Relaxed structures: RuNi2Cu3

Biaxial strain was applied to RuNi2Cu3 in the (010) plane. Positive strain is tensile. Indices refer to the conventional cell of the ordered crystal (Pm). The atoms and the rest of the lattice relaxed, so that the only stress is the imposed one.

RuNi2Cu3 (Pm), -1% biaxial strain in the (010) plane, relaxed in r2SCAN:
{"group": "Pm", "cell": {"a": 4.351, "b": 2.545, "c": 6.164, "beta": 90.21}, "sites": [["Cu", "1a", 0.012, 0, 0.0022], ["Cu", "1a", 0.3325, 0, 0.3304], ["Cu", "1b", 0.8351, 0.5, 0.3271], ["Ni", "1b", 0.1597, 0.5, 0.6633], ["Ni", "1b", 0.503, 0.5, 0.0005], ["Ru", "1a", 0.6577, 0, 0.6766]]}

RuNi2Cu3 (Pm), -1% biaxial strain in the (010) plane, relaxed in PBEsol:
{"group": "Pm", "cell": {"a": 4.334, "b": 2.538, "c": 6.141, "beta": 90.11}, "sites": [["Cu", "1a", 0.0112, 0, 0.0019], ["Cu", "1a", 0.3324, 0, 0.3306], ["Cu", "1b", 0.8349, 0.5, 0.3275], ["Ni", "1b", 0.1601, 0.5, 0.6634], ["Ni", "1b", 0.503, 0.5, 0.0006], ["Ru", "1a", 0.6584, 0, 0.676]]}

RuNi2Cu3 (Pm), +1% biaxial strain in the (010) plane, relaxed in r2SCAN:
{"group": "Pm", "cell": {"a": 4.438, "b": 2.508, "c": 6.288, "beta": 90.21}, "sites": [["Cu", "1a", 0.0115, 0, 0.0021], ["Cu", "1a", 0.333, 0, 0.3303], ["Cu", "1b", 0.8348, 0.5, 0.3277], ["Ni", "1b", 0.1597, 0.5, 0.663], ["Ni", "1b", 0.503, 0.5, 0.9997], ["Ru", "1a", 0.658, 0, 0.6771]]}

RuNi2Cu3 (Pm), +1% biaxial strain in the (010) plane, relaxed in PBEsol:
{"group": "Pm", "cell": {"a": 4.421, "b": 2.501, "c": 6.265, "beta": 90.11}, "sites": [["Cu", "1a", 0.0108, 0, 0.0018], ["Cu", "1a", 0.333, 0, 0.3306], ["Cu", "1b", 0.8345, 0.5, 0.3281], ["Ni", "1b", 0.1601, 0.5, 0.6631], ["Ni", "1b", 0.503, 0.5, 0.9999], ["Ru", "1a", 0.6586, 0, 0.6765]]}

RuNi2Cu3 (Pm), +2% biaxial strain in the (010) plane, relaxed in r2SCAN:
{"group": "Pm", "cell": {"a": 4.482, "b": 2.492, "c": 6.351, "beta": 90.21}, "sites": [["Cu", "1a", 0.0112, 0, 0.0021], ["Cu", "1a", 0.3333, 0, 0.3303], ["Cu", "1b", 0.8346, 0.5, 0.328], ["Ni", "1b", 0.1598, 0.5, 0.6629], ["Ni", "1b", 0.5029, 0.5, 0.9993], ["Ru", "1a", 0.6582, 0, 0.6774]]}

RuNi2Cu3 (Pm), +2% biaxial strain in the (010) plane, relaxed in PBEsol:
{"group": "Pm", "cell": {"a": 4.465, "b": 2.486, "c": 6.327, "beta": 90.11}, "sites": [["Cu", "1a", 0.0105, 0, 0.0018], ["Cu", "1a", 0.3333, 0, 0.3306], ["Cu", "1b", 0.8344, 0.5, 0.3285], ["Ni", "1b", 0.1602, 0.5, 0.663], ["Ni", "1b", 0.5029, 0.5, 0.9994], ["Ru", "1a", 0.6588, 0, 0.6768]]}

RuNi2Cu3 (Pm), +2% biaxial strain in the (010) plane, other dimensions held, relaxed in r2SCAN:
{"group": "Pm", "cell": {"a": 4.482, "b": 2.525, "c": 6.351, "beta": 90.21}, "sites": [["Cu", "1a", 0.0115, 0, 0.0021], ["Cu", "1a", 0.3336, 0, 0.3303], ["Cu", "1b", 0.8347, 0.5, 0.3284], ["Ni", "1b", 0.1594, 0.5, 0.6629], ["Ni", "1b", 0.5033, 0.5, 0.9986], ["Ru", "1a", 0.6575, 0, 0.6777]]}

RuNi2Cu3 (Pm), +2% biaxial strain in the (010) plane, other dimensions held, relaxed in PBEsol:
{"group": "Pm", "cell": {"a": 4.465, "b": 2.518, "c": 6.327, "beta": 90.11}, "sites": [["Cu", "1a", 0.0107, 0, 0.0018], ["Cu", "1a", 0.3335, 0, 0.3306], ["Cu", "1b", 0.8343, 0.5, 0.3288], ["Ni", "1b", 0.1599, 0.5, 0.6631], ["Ni", "1b", 0.5033, 0.5, 0.9987], ["Ru", "1a", 0.6583, 0, 0.677]]}
